Relaxed structures from a DFT study of Ni on Zr's site in ZrO2 (P42/nmc)

They can include metastable forms and reference structures, such as a clean host or a free molecule. Learned potentials proposed many of the starting structures, and made any amorphous part.

A periodic cell (NiO96Zr47, charge -2, atomic moments summing to 1.9 μB), relaxed in r2SCAN:
144
Lattice="0 -7.2017 10.4544 7.2017 -10.8025 0 7.2017 10.8025 0" pbc="T T T"
O 0.886 0.9 0.242
O 4.513 0.897 0.242
O 4.5 -6.3 0.285
O 8.1 -6.307 0.27
O 4.497 -2.696 0.267
O 8.103 -2.699 0.288
O 11.7 -2.699 0.29
O 8.102 0.9 0.281
O 11.702 0.902 0.282
O 4.508 4.495 0.273
O 8.102 4.501 0.286
O 8.096 8.109 0.27
Zr 8.139 -8.131 1.321
Zr 4.502 -4.484 1.307
Zr 8.102 -4.518 1.312
Zr 11.701 -4.519 1.314
Zr 0.937 -0.871 1.317
Zr 4.463 -0.876 1.319
Zr 8.088 -0.892 1.325
Zr 11.713 -0.891 1.324
Zr 4.463 2.668 1.319
Zr 8.089 2.697 1.321
Zr 11.718 2.698 1.322
Zr 8.102 6.32 1.308
O 9.903 -7.814 2.248
O 2.699 -1.186 2.247
O 6.335 -8.123 2.339
O 2.702 -4.551 2.323
O 6.301 -4.5 2.329
O 9.9 -4.448 2.332
O 6.267 -0.878 2.338
O 9.901 -0.873 2.333
O 13.537 -0.875 2.337
O 6.267 2.677 2.337
O 9.903 2.675 2.326
O 6.302 6.302 2.328
O 8.236 -9.9 2.86
O 4.509 -6.331 2.889
O 8.075 -6.235 2.91
O 0.874 -2.767 2.908
O 4.528 -2.763 2.906
O 8.094 -2.669 2.897
O 11.71 -2.666 2.897
O 4.367 0.899 2.859
O 8.071 0.9 2.903
O 11.732 0.9 2.903
O 8.094 4.467 2.89
O 4.525 4.569 2.912
Zr 6.438 -9.902 3.869
Zr 2.701 -6.289 3.915
Zr 6.302 -6.299 3.93
Zr 9.902 -6.35 3.917
Zr 6.299 -2.7 3.933
Zr 9.901 -2.714 3.925
Zr 13.505 -2.703 3.933
Zr 2.7 -2.65 3.914
Zr 6.165 0.899 3.869
Zr 9.902 0.899 3.908
Zr 6.3 4.501 3.929
Ni 2.701 0.899 4.17
O 6.296 -11.696 4.938
O 6.298 -8.107 4.94
O 2.701 -4.5 4.95
O 6.304 -0.893 4.939
O 9.904 -0.911 4.942
O 6.306 2.693 4.938
O 9.903 2.711 4.934
O 9.902 -8.065 4.979
O 6.303 -4.5 4.958
O 9.901 -4.501 4.96
O 13.504 -4.503 4.958
O 2.698 -0.937 4.979
O 4.457 -9.903 5.522
O 8.047 -9.903 5.517
O 4.503 -6.301 5.497
O 8.071 -6.293 5.517
O 11.729 -6.295 5.515
O 0.871 -2.706 5.511
O 4.532 -2.706 5.513
O 8.1 -2.699 5.511
O 11.706 -2.7 5.511
O 4.552 0.9 5.516
O 8.147 0.898 5.523
O 8.1 4.501 5.497
Zr 8.122 -11.701 6.516
Zr 4.511 -8.114 6.516
Zr 8.125 -8.105 6.513
Zr 11.683 -8.107 6.515
Zr 0.896 -4.503 6.526
Zr 4.503 -4.503 6.526
Zr 8.105 -4.496 6.537
Zr 11.698 -4.499 6.536
Zr 4.482 -0.897 6.516
Zr 8.098 -0.887 6.529
Zr 11.707 -0.885 6.527
Zr 8.093 2.687 6.517
O 2.701 -8.098 7.547
O 6.305 -11.707 7.557
O 9.902 -11.705 7.585
O 6.309 -8.1 7.555
O 9.903 -8.102 7.585
O 2.7 -4.513 7.553
O 6.302 -4.497 7.565
O 9.902 -4.492 7.571
O 13.501 -4.499 7.564
O 6.297 -0.903 7.557
O 9.902 -0.894 7.563
O 6.297 2.702 7.556
O 8.108 -13.515 8.121
O 4.506 -9.899 8.121
O 8.112 -9.905 8.126
O 0.892 -6.3 8.099
O 4.509 -6.299 8.1
O 8.11 -6.29 8.124
O 11.693 -6.293 8.123
O 4.496 -2.716 8.121
O 8.103 -2.702 8.128
O 11.7 -2.704 8.127
O 4.492 0.902 8.126
O 8.096 0.904 8.12
Zr 6.302 -13.504 9.149
Zr 2.702 -9.899 9.149
Zr 6.312 -9.9 9.146
Zr 2.7 -6.305 9.104
Zr 6.304 -6.307 9.144
Zr 13.5 -6.301 9.144
Zr 6.295 0.904 9.148
Zr 9.904 -9.9 9.166
Zr 9.902 -6.302 9.159
Zr 2.699 -2.705 9.16
Zr 6.298 -2.703 9.151
Zr 9.9 -2.702 9.157
O 6.281 -15.304 10.172
O 6.302 -11.701 10.172
O 9.904 -11.709 10.183
O 2.697 -8.082 10.151
O 6.322 -8.103 10.171
O 9.903 -8.097 10.189
O 13.482 -8.1 10.173
O 2.702 -4.526 10.156
O 6.32 -4.505 10.173
O 9.902 -4.501 10.181
O 6.299 -0.899 10.174
O 9.898 -0.894 10.17

A periodic cell (NiO96Zr47), relaxed in r2SCAN:
144
Lattice="0 -7.2017 10.4544 7.2017 -10.8025 0 7.2017 10.8025 0" pbc="T T T"
O 8.106 -6.292 0.239
O 4.495 -2.712 0.244
O 4.507 4.508 0.242
O 8.096 8.094 0.246
O 4.502 -6.31 0.276
O 8.094 -2.693 0.268
O 11.715 -2.688 0.269
O 0.905 0.903 0.327
O 4.498 0.899 0.329
O 8.096 0.897 0.263
O 11.707 0.905 0.262
O 8.091 4.487 0.276
Zr 8.156 -8.077 1.308
Zr 4.512 -4.501 1.296
Zr 8.09 -4.503 1.29
Zr 11.712 -4.504 1.288
Zr 0.955 -0.918 1.302
Zr 4.444 -0.927 1.307
Zr 8.069 -0.889 1.31
Zr 11.732 -0.884 1.308
Zr 4.446 2.72 1.304
Zr 8.072 2.685 1.313
Zr 11.734 2.688 1.315
Zr 8.092 6.306 1.293
O 9.904 -7.735 2.215
O 2.698 -1.268 2.215
O 6.368 -8.194 2.343
O 2.702 -4.556 2.325
O 6.303 -4.5 2.328
O 9.9 -4.446 2.319
O 9.901 -0.862 2.313
O 6.235 -0.808 2.343
O 13.57 -0.809 2.341
O 6.233 2.609 2.342
O 9.902 2.665 2.319
O 6.299 6.302 2.328
O 4.53 -6.367 2.885
O 8.057 -6.232 2.88
O 0.856 -2.783 2.88
O 4.546 -2.77 2.877
O 8.075 -2.634 2.878
O 11.727 -2.63 2.88
O 8.065 0.9 2.892
O 11.74 0.9 2.892
O 8.075 4.43 2.886
O 4.544 4.581 2.882
O 8.397 -9.898 3.035
O 4.205 0.897 3.039
Zr 6.432 -9.902 3.86
Zr 2.702 -6.338 3.898
Zr 6.315 -6.306 3.937
Zr 9.903 -6.274 3.857
Zr 2.699 -2.729 3.856
Zr 6.29 -2.695 3.934
Zr 9.9 -2.666 3.894
Zr 13.513 -2.698 3.93
Zr 6.173 0.9 3.86
Zr 9.904 0.901 3.88
Zr 6.289 4.495 3.933
Ni 2.7 0.901 4.347
O 9.912 -8.08 4.834
O 2.686 -0.921 4.832
O 2.705 -4.576 4.938
O 9.897 -4.426 4.941
O 9.9 -0.885 4.948
O 9.907 2.683 4.946
O 6.431 -11.669 4.955
O 6.425 -8.137 4.961
O 6.303 -4.5 4.951
O 13.503 -4.502 4.952
O 6.174 -0.864 4.958
O 6.17 2.665 4.958
O 4.542 -9.906 5.485
O 8.381 -9.898 5.533
O 4.557 -6.344 5.5
O 8.145 -6.262 5.496
O 11.652 -6.26 5.496
O 0.95 -2.741 5.488
O 4.457 -2.737 5.487
O 8.047 -2.656 5.491
O 11.754 -2.658 5.489
O 4.215 0.897 5.536
O 8.06 0.9 5.484
O 8.051 4.456 5.497
Zr 8.116 -11.756 6.512
Zr 4.507 -8.137 6.531
Zr 11.691 -8.051 6.518
Zr 8.111 -8.048 6.523
Zr 0.903 -4.536 6.522
Zr 4.497 -4.535 6.521
Zr 8.107 -4.459 6.526
Zr 11.694 -4.462 6.527
Zr 4.494 -0.954 6.521
Zr 8.099 -0.869 6.535
Zr 11.707 -0.87 6.535
Zr 8.095 2.666 6.535
O 9.902 -11.736 7.542
O 2.701 -8.109 7.545
O 9.902 -8.07 7.546
O 2.7 -4.522 7.547
O 6.311 -11.709 7.554
O 6.311 -8.099 7.559
O 6.302 -4.496 7.556
O 9.901 -4.492 7.563
O 13.5 -4.498 7.556
O 6.293 -0.906 7.556
O 9.903 -0.876 7.556
O 6.292 2.704 7.558
O 8.101 -13.509 8.088
O 4.511 -9.9 8.099
O 8.103 -9.901 8.098
O 0.895 -6.303 8.128
O 4.505 -6.303 8.13
O 8.1 -6.302 8.104
O 11.702 -6.299 8.103
O 4.5 -2.704 8.088
O 8.108 -2.698 8.112
O 11.694 -2.697 8.111
O 4.503 0.899 8.098
O 8.095 0.902 8.098
Zr 6.301 -13.508 9.134
Zr 2.704 -9.914 9.139
Zr 6.32 -9.899 9.14
Zr 9.905 -9.892 9.124
Zr 2.7 -6.3 9.131
Zr 9.901 -6.302 9.142
Zr 2.698 -2.69 9.129
Zr 6.299 -2.707 9.139
Zr 6.289 0.906 9.145
Zr 6.309 -6.306 9.156
Zr 13.492 -6.298 9.154
Zr 9.899 -2.714 9.157
O 9.91 -11.693 10.15
O 2.698 -8.094 10.144
O 2.705 -4.509 10.144
O 6.293 -15.298 10.174
O 6.301 -11.704 10.171
O 6.309 -8.108 10.177
O 9.905 -8.101 10.165
O 13.497 -8.099 10.175
O 6.307 -4.503 10.173
O 9.898 -4.509 10.181
O 6.301 -0.901 10.172
O 9.892 -0.906 10.166

A periodic cell (NiO96Zr47, charge +2), relaxed in r2SCAN:
144
Lattice="0 -7.2017 10.4544 7.2017 -10.8025 0 7.2017 10.8025 0" pbc="T T T"
O 8.068 -6.216 0.202
O 4.464 -2.693 0.249
O 8.069 -2.671 0.211
O 8.092 7.986 0.208
O 4.548 -6.329 0.29
O 11.729 -2.703 0.279
O 8.097 0.898 0.251
O 11.747 0.881 0.274
O 4.426 4.485 0.253
O 8.098 4.452 0.259
O 4.415 0.896 0.39
O 0.948 0.887 0.54
Zr 8.104 -7.97 1.236
Zr 0.9 -1.055 1.237
Zr 4.504 -4.49 1.282
Zr 11.702 -4.521 1.279
Zr 8.069 -4.441 1.303
Zr 8.024 -0.893 1.313
Zr 11.693 -0.92 1.315
Zr 8.031 2.665 1.334
Zr 11.697 2.68 1.328
Zr 8.073 6.228 1.33
Zr 4.4 -0.935 1.362
Zr 4.403 2.729 1.357
O 9.823 -7.905 2.286
O 2.702 -4.584 2.333
O 6.277 -4.502 2.345
O 9.896 -4.448 2.319
O 2.619 -1.117 2.29
O 9.862 -0.913 2.306
O 9.862 2.691 2.329
O 6.394 -8.315 2.41
O 6.22 -0.813 2.367
O 13.589 -0.716 2.409
O 6.219 2.595 2.369
O 6.272 6.286 2.351
O 8.049 -6.254 2.845
O 0.851 -2.777 2.846
O 8.057 -2.672 2.85
O 4.55 -6.447 2.911
O 4.509 -2.746 2.865
O 11.748 -2.593 2.893
O 8.053 0.891 2.862
O 11.608 0.891 2.864
O 4.513 4.526 2.872
O 8.059 4.456 2.895
O 4.292 0.882 3.116
Zr 6.115 -9.912 3.924
Zr 2.695 -6.327 3.905
Zr 9.887 -6.326 3.863
Zr 2.689 -2.7 3.867
Zr 6.275 -2.748 3.942
Zr 9.886 -2.691 3.88
Zr 13.52 -2.664 3.942
Zr 6.24 0.892 3.938
Zr 9.804 0.897 3.905
O 8.442 -9.91 4.021
Zr 6.325 -6.363 3.95
Zr 6.27 4.528 3.957
Ni 3.076 0.888 4.515
O 10.269 -8.1 4.855
O 2.751 -4.552 4.936
O 6.403 -4.572 4.949
O 9.939 -4.465 4.928
O 3.049 -0.927 4.868
O 9.908 -0.893 4.949
O 6.46 -11.643 5.045
O 13.584 -4.45 4.961
O 6.288 -0.925 4.977
O 6.281 2.711 4.987
O 9.917 2.675 4.965
O 6.463 -8.183 5.051
O 4.555 -9.911 5.455
O 8.543 -9.908 5.476
O 4.574 -6.364 5.522
O 8.247 -6.341 5.48
O 11.778 -6.212 5.513
O 4.594 -2.813 5.504
O 1.035 -2.693 5.47
O 8.109 -2.701 5.472
O 11.769 -2.655 5.492
O 8.074 0.898 5.463
O 8.109 4.486 5.533
O 4.546 0.888 5.591
Zr 0.899 -4.519 6.537
Zr 8.111 -4.485 6.502
Zr 11.694 -4.437 6.543
Zr 8.077 -0.898 6.51
Zr 8.069 2.678 6.546
Zr 8.029 -11.833 6.642
Zr 4.439 -8.129 6.57
Zr 11.724 -7.987 6.55
Zr 4.478 -4.572 6.555
Zr 4.522 -1.033 6.551
Zr 11.656 -0.895 6.56
Zr 8.024 -7.997 6.654
O 9.894 -11.738 7.532
O 9.898 -8.114 7.535
O 6.249 -11.747 7.627
O 2.672 -8.108 7.575
O 6.241 -8.084 7.638
O 6.308 -4.554 7.569
O 9.896 -4.564 7.569
O 2.689 -4.484 7.566
O 13.495 -4.479 7.58
O 6.327 -0.937 7.592
O 9.873 -0.901 7.564
O 6.309 2.696 7.608
O 8.059 -9.91 8.001
O 8.071 -13.474 8.079
O 4.479 -9.917 8.081
O 8.074 -6.371 8.111
O 11.709 -6.338 8.122
O 8.104 -2.762 8.09
O 4.505 -2.703 8.099
O 11.658 -2.716 8.111
O 4.502 0.856 8.124
O 8.084 0.887 8.074
O 0.882 -6.284 8.207
O 4.458 -6.3 8.174
Zr 2.67 -9.953 9.134
Zr 9.902 -9.891 9.1
Zr 2.701 -2.674 9.133
Zr 6.31 -2.735 9.139
Zr 6.285 0.854 9.141
Zr 6.254 -13.5 9.167
Zr 6.272 -9.878 9.165
Zr 2.671 -6.308 9.211
Zr 6.268 -6.297 9.188
Zr 9.903 -6.312 9.154
Zr 13.471 -6.326 9.194
Zr 9.876 -2.744 9.165
O 9.899 -11.671 10.147
O 6.335 -15.308 10.204
O 6.255 -11.674 10.193
O 2.629 -8.141 10.164
O 6.271 -8.093 10.216
O 9.942 -8.112 10.161
O 13.546 -8.141 10.208
O 2.62 -4.479 10.161
O 6.264 -4.51 10.208
O 9.957 -4.531 10.197
O 6.264 -0.958 10.193
O 9.93 -0.947 10.174

A periodic cell (NiO96Zr47, charge +4), relaxed in r2SCAN:
144
Lattice="0 -7.2017 10.4544 7.2017 -10.8025 0 7.2017 10.8025 0" pbc="T T T"
O 4.542 -2.847 0.188
O 11.725 -2.693 0.224
O 11.721 0.855 0.238
O 4.531 4.549 0.203
O 8.127 8.053 0.215
O 4.516 -6.376 0.265
O 8.177 -6.37 0.257
O 8.092 -2.737 0.276
O 4.569 0.843 0.337
O 8.03 0.87 0.267
O 8.083 4.446 0.273
O 0.995 0.864 0.364
Zr 4.591 -1.067 1.149
Zr 4.625 2.735 1.143
Zr 0.857 -0.997 1.244
Zr 8.049 -8.144 1.334
Zr 4.548 -4.607 1.335
Zr 8.102 -4.572 1.254
Zr 11.731 -4.483 1.294
Zr 8.104 -0.929 1.31
Zr 11.72 -0.924 1.31
Zr 11.7 2.635 1.309
Zr 8.108 2.651 1.316
Zr 8.091 6.256 1.274
O 9.999 -7.96 2.337
O 9.895 -4.432 2.334
O 9.93 -0.934 2.337
O 2.752 -0.806 2.299
O 6.289 -8.144 2.373
O 6.344 -4.551 2.373
O 2.694 -4.54 2.379
O 13.561 -0.816 2.368
O 6.161 -0.654 2.41
O 6.266 2.475 2.365
O 9.919 2.677 2.372
O 6.328 6.332 2.35
O 0.931 -2.673 2.817
O 4.516 -2.729 2.776
O 4.549 4.562 2.847
O 4.514 -6.321 2.898
O 8.144 -6.346 2.869
O 11.746 -2.659 2.869
O 8.021 -2.548 2.892
O 8.196 0.854 2.887
O 11.733 0.877 2.866
O 3.559 1.712 2.86
O 8.064 4.407 2.889
O 8.243 -9.632 3.102
O 2.746 -0.708 3.736
Zr 6.336 -9.913 3.934
Zr 2.697 -6.422 3.909
Zr 9.942 -6.2 3.903
Zr 2.714 -2.953 3.872
Zr 6.254 -2.674 3.931
Zr 9.885 -2.666 3.878
Zr 13.531 -2.695 3.907
Zr 9.986 0.882 3.929
Zr 6.332 -6.303 3.965
Zr 6.486 0.894 3.964
Zr 6.29 4.508 3.967
Ni 9.715 -9.718 4.262
O 6.412 -11.707 5.012
O 6.443 -8.161 5.006
O 9.735 -8.023 4.957
O 2.721 -4.655 4.982
O 13.578 -4.474 4.965
O 6.174 -4.435 4.959
O 9.914 -4.439 4.965
O 6.218 -0.886 5.034
O 9.902 -0.899 4.986
O 9.907 2.65 5.014
O 6.173 2.65 4.977
O 4.266 -2.629 5.428
O 4.139 0.834 5.356
O 4.558 -9.921 5.468
O 4.593 -6.368 5.522
O 11.664 -6.297 5.476
O 8.041 -6.223 5.498
O 1.126 -2.675 5.454
O 8.064 -2.688 5.479
O 11.756 -2.687 5.48
O 8.036 0.892 5.467
O 8.045 4.447 5.52
O 8.432 -10.029 5.566
Zr 8.101 -8.055 6.541
Zr 11.671 -8.133 6.489
Zr 0.916 -4.526 6.532
Zr 4.504 -4.521 6.531
Zr 11.689 -4.483 6.544
Zr 11.681 -0.907 6.526
Zr 8.005 -11.785 6.632
Zr 4.512 -8.134 6.584
Zr 8.096 -4.463 6.555
Zr 4.569 -0.912 6.585
Zr 8.125 -0.922 6.552
Zr 8.108 2.69 6.6
O 9.902 -11.773 7.411
O 6.235 -11.752 7.641
O 2.708 -8.119 7.623
O 6.303 -8.12 7.616
O 9.905 -8.142 7.579
O 2.696 -4.493 7.575
O 6.31 -4.532 7.583
O 9.887 -4.535 7.585
O 13.51 -4.549 7.577
O 6.336 -0.912 7.621
O 9.912 -0.915 7.591
O 6.269 2.678 7.575
O 4.539 -2.705 8.049
O 4.508 0.849 8.035
O 8.068 -13.518 8.09
O 8.077 -9.975 8.095
O 4.5 -9.921 8.084
O 8.107 -6.37 8.101
O 4.494 -6.303 8.14
O 11.689 -6.328 8.086
O 11.688 -2.78 8.11
O 8.119 -2.705 8.099
O 8.112 0.894 8.083
O 0.917 -6.339 8.15
Zr 2.708 -9.982 9.137
Zr 6.296 -9.997 9.143
Zr 9.887 -9.909 9.116
Zr 6.31 -6.357 9.149
Zr 9.902 -6.345 9.138
Zr 13.474 -6.333 9.114
Zr 2.713 -2.744 9.102
Zr 6.315 -2.695 9.135
Zr 6.301 0.88 9.128
Zr 6.28 -13.577 9.161
Zr 2.712 -6.346 9.199
Zr 9.901 -2.764 9.174
O 9.901 -11.718 10.105
O 6.356 -15.366 10.221
O 6.348 -11.796 10.22
O 6.283 -8.193 10.22
O 9.854 -8.13 10.2
O 13.579 -8.124 10.199
O 9.883 -4.561 10.22
O 2.812 -4.529 10.172
O 6.278 -4.505 10.18
O 9.891 -0.969 10.207
O 6.334 -0.904 10.201
O 2.768 -8.181 10.259

A periodic cell (NiO96Zr47, charge -4), relaxed in r2SCAN:
144
Lattice="0 -7.2017 10.4544 7.2017 -10.8025 0 7.2017 10.8025 0" pbc="T T T"
O 4.486 0.872 0.146
O 0.919 0.921 0.194
O 4.516 -6.269 0.28
O 8.066 -6.315 0.271
O 4.515 -2.667 0.267
O 8.132 -2.683 0.312
O 11.675 -2.692 0.299
O 8.125 0.925 0.279
O 11.68 0.915 0.294
O 4.541 4.518 0.269
O 8.084 4.52 0.271
O 8.083 8.114 0.264
Zr 8.122 -8.13 1.343
Zr 4.488 -4.458 1.306
Zr 8.101 -4.515 1.323
Zr 11.679 -4.515 1.343
Zr 0.909 -0.862 1.298
Zr 8.099 -0.88 1.333
Zr 11.682 -0.883 1.334
Zr 4.466 -0.838 1.335
Zr 4.531 2.623 1.255
Zr 8.104 2.722 1.318
Zr 11.708 2.721 1.318
Zr 8.102 6.326 1.312
O 9.968 -7.748 2.142
O 6.306 -7.998 2.338
O 2.699 -4.527 2.296
O 6.276 -4.423 2.315
O 2.688 -1.059 2.266
O 6.285 -0.96 2.317
O 13.492 -0.978 2.294
O 9.895 2.713 2.316
O 6.299 2.835 2.312
O 6.307 6.361 2.318
O 9.89 -4.433 2.351
O 9.894 -0.826 2.353
O 8.005 -9.963 2.727
O 4.573 0.947 2.687
O 4.488 -6.262 2.883
O 8.065 -6.127 2.88
O 0.896 -2.712 2.913
O 4.478 -2.698 2.921
O 8.109 -2.674 2.91
O 11.66 -2.692 2.905
O 8.05 0.933 2.888
O 11.716 0.946 2.893
O 8.106 4.559 2.88
O 4.513 4.655 2.947
Zr 6.34 -9.871 3.931
Ni 8.974 -8.991 3.932
Zr 9.869 -6.411 3.892
Zr 6.295 -6.301 3.907
Zr 2.698 -6.187 3.927
Zr 6.293 -2.683 3.91
Zr 13.488 -2.679 3.895
Zr 2.686 -2.487 3.946
Zr 6.186 0.928 3.872
Zr 9.881 0.911 3.937
Zr 6.301 4.531 3.915
Zr 9.888 -2.775 3.96
O 6.018 -11.708 4.86
O 6.043 -8.066 4.932
O 6.269 -4.497 4.937
O 2.658 -4.352 4.926
O 6.422 -0.875 4.899
O 9.852 -0.933 4.923
O 6.437 2.728 4.895
O 9.865 2.77 4.898
O 9.847 -4.591 4.977
O 13.477 -4.474 4.951
O 9.965 -8.049 5.138
O 2.666 -0.914 5.178
O 7.935 -13.428 5.511
O 4.322 -9.888 5.544
O 7.969 -6.346 5.49
O 11.8 -6.325 5.538
O 4.38 -6.218 5.492
O 11.583 -2.753 5.534
O 8.101 -2.739 5.524
O 4.596 -2.629 5.505
O 8.211 0.918 5.532
O 8.134 4.579 5.486
O 4.759 0.927 5.568
O 7.663 -9.986 5.702
Zr 8.13 -8.152 6.497
Zr 4.487 -8.06 6.495
Zr 8.1 -4.544 6.52
Zr 11.692 -4.534 6.54
Zr 0.884 -4.44 6.501
Zr 4.496 -4.436 6.509
Zr 8.092 -0.894 6.494
Zr 11.699 -0.903 6.495
Zr 4.457 -0.828 6.519
Zr 8.091 2.737 6.47
Zr 8.179 -11.703 6.618
Zr 11.661 -8.121 6.565
O 2.675 -8.077 7.543
O 6.296 -8.07 7.549
O 2.685 -4.491 7.521
O 6.292 -4.506 7.546
O 6.314 2.729 7.544
O 6.269 -11.763 7.559
O 9.889 -4.511 7.569
O 13.5 -4.473 7.566
O 6.292 -0.915 7.55
O 9.893 -0.905 7.559
O 9.944 -11.657 7.708
O 9.879 -8.144 7.655
O 8.128 -13.482 8.127
O 4.503 -9.878 8.114
O 0.88 -6.268 8.067
O 4.496 -6.292 8.053
O 8.113 -6.284 8.109
O 11.684 -6.296 8.138
O 4.485 -2.734 8.12
O 8.093 -2.714 8.124
O 11.684 -2.729 8.136
O 4.502 0.936 8.148
O 8.094 0.897 8.111
O 8.105 -9.93 8.185
Zr 6.292 -13.486 9.149
Zr 2.694 -9.889 9.123
Zr 2.687 -6.306 9.079
Zr 6.285 -6.314 9.093
Zr 13.511 -6.289 9.128
Zr 6.287 -2.682 9.147
Zr 9.889 -2.68 9.131
Zr 6.317 0.913 9.145
Zr 6.285 -9.88 9.154
Zr 9.907 -9.896 9.222
Zr 9.887 -6.289 9.18
Zr 2.716 -2.698 9.187
O 2.67 -8.091 10.139
O 2.728 -4.518 10.115
O 6.263 -15.309 10.174
O 6.314 -11.68 10.167
O 6.352 -8.084 10.162
O 9.902 -8.08 10.223
O 13.487 -8.08 10.156
O 6.297 -4.516 10.151
O 9.903 -4.47 10.175
O 6.301 -0.88 10.158
O 9.9 -0.876 10.159
O 9.893 -11.726 10.251

A periodic cell (NiO96Zr47, charge -3, atomic moments summing to 1 μB), relaxed in r2SCAN:
144
Lattice="0 -7.2017 10.4544 7.2017 -10.8025 0 7.2017 10.8025 0" pbc="T T T"
O 0.914 0.892 0.178
O 4.492 0.902 0.18
O 4.506 -6.281 0.284
O 8.081 -6.32 0.291
O 4.538 -2.677 0.277
O 8.112 -2.711 0.296
O 11.691 -2.714 0.297
O 8.151 0.905 0.298
O 11.656 0.907 0.298
O 4.522 4.482 0.29
O 8.103 4.525 0.285
O 8.071 8.127 0.276
Zr 8.129 -8.173 1.337
Zr 4.507 -4.464 1.314
Zr 8.108 -4.533 1.332
Zr 11.702 -4.533 1.333
Zr 8.111 -0.901 1.331
Zr 11.699 -0.901 1.329
Zr 0.925 -0.835 1.338
Zr 4.48 -0.834 1.336
Zr 4.476 2.631 1.341
Zr 8.105 2.719 1.318
Zr 11.702 2.718 1.319
Zr 8.1 6.34 1.315
O 6.302 -8.017 2.332
O 9.904 -7.873 2.274
O 2.703 -4.498 2.32
O 6.301 -4.496 2.33
O 2.701 -1.119 2.267
O 6.305 -0.978 2.332
O 13.505 -0.977 2.331
O 9.904 2.683 2.335
O 6.303 2.781 2.332
O 6.306 6.305 2.331
O 9.904 -4.497 2.355
O 9.905 -0.877 2.36
O 8.029 -9.898 2.71
O 4.575 0.9 2.712
O 4.482 -6.282 2.888
O 8.085 -6.238 2.932
O 0.884 -2.754 2.926
O 4.52 -2.75 2.923
O 8.125 -2.715 2.909
O 11.684 -2.716 2.908
O 8.078 0.9 2.896
O 11.731 0.9 2.896
O 8.123 4.519 2.888
O 4.522 4.564 2.933
Zr 6.389 -9.902 3.86
Zr 9.903 -6.374 3.902
Zr 6.283 -6.304 3.928
Zr 2.702 -6.241 3.931
Zr 6.316 -2.692 3.932
Zr 13.492 -2.694 3.934
Zr 2.703 -2.616 3.897
Zr 6.216 0.901 3.86
Zr 9.904 0.896 3.939
Zr 6.324 4.5 3.929
Zr 9.905 -2.757 3.954
O 6.182 -11.692 4.923
O 6.185 -8.108 4.923
O 6.419 -0.89 4.925
O 9.907 -0.943 4.939
O 6.428 2.694 4.92
O 9.9 2.747 4.922
Ni 9.905 -9.899 5.023
O 9.904 -4.57 4.982
O 6.299 -4.498 4.957
O 13.509 -4.498 4.958
O 2.702 -4.427 4.957
O 9.903 -8.002 5.098
O 2.705 -0.993 5.095
O 4.375 -9.9 5.536
O 7.898 -9.902 5.51
O 4.473 -6.263 5.493
O 7.995 -6.327 5.535
O 11.814 -6.327 5.536
O 0.796 -2.667 5.532
O 4.608 -2.667 5.529
O 8.132 -2.734 5.527
O 11.677 -2.735 5.526
O 4.71 0.907 5.51
O 8.232 0.899 5.536
O 8.133 4.542 5.493
Zr 4.508 -8.092 6.498
Zr 0.894 -4.471 6.525
Zr 4.511 -4.471 6.523
Zr 8.106 -4.53 6.543
Zr 11.703 -4.529 6.543
Zr 8.101 -0.9 6.518
Zr 11.707 -0.898 6.516
Zr 8.098 2.71 6.495
Zr 8.141 -11.687 6.566
Zr 8.142 -8.116 6.561
Zr 11.657 -8.111 6.565
Zr 4.468 -0.88 6.562
O 2.702 -8.086 7.55
O 6.307 -11.699 7.561
O 6.304 -8.104 7.559
O 2.703 -4.498 7.559
O 6.302 -4.492 7.573
O 9.904 -4.502 7.579
O 13.505 -4.494 7.573
O 6.301 -0.895 7.564
O 9.903 -0.906 7.566
O 6.3 2.698 7.556
O 9.905 -11.738 7.674
O 9.9 -8.063 7.676
O 8.107 -13.514 8.139
O 4.506 -9.897 8.127
O 8.123 -9.9 8.132
O 0.891 -6.296 8.07
O 4.514 -6.294 8.071
O 8.107 -6.289 8.136
O 11.699 -6.292 8.137
O 4.5 -2.71 8.137
O 8.1 -2.702 8.133
O 11.708 -2.7 8.133
O 4.481 0.9 8.132
O 8.1 0.907 8.127
Zr 2.702 -9.882 9.141
Zr 2.702 -6.306 9.098
Zr 6.291 -6.3 9.13
Zr 13.517 -6.303 9.129
Zr 9.904 -2.676 9.147
Zr 6.303 -13.509 9.17
Zr 6.294 -9.89 9.162
Zr 9.902 -9.916 9.205
Zr 9.902 -6.303 9.197
Zr 2.703 -2.711 9.185
Zr 6.304 -2.705 9.168
Zr 6.309 0.911 9.159
O 6.27 -15.323 10.179
O 6.31 -11.698 10.171
O 9.901 -11.726 10.233
O 2.708 -8.088 10.158
O 6.346 -8.08 10.174
O 9.905 -8.115 10.228
O 13.451 -8.084 10.172
O 2.697 -4.528 10.169
O 6.346 -4.517 10.178
O 9.902 -4.469 10.183
O 6.296 -0.894 10.173
O 9.905 -0.87 10.177
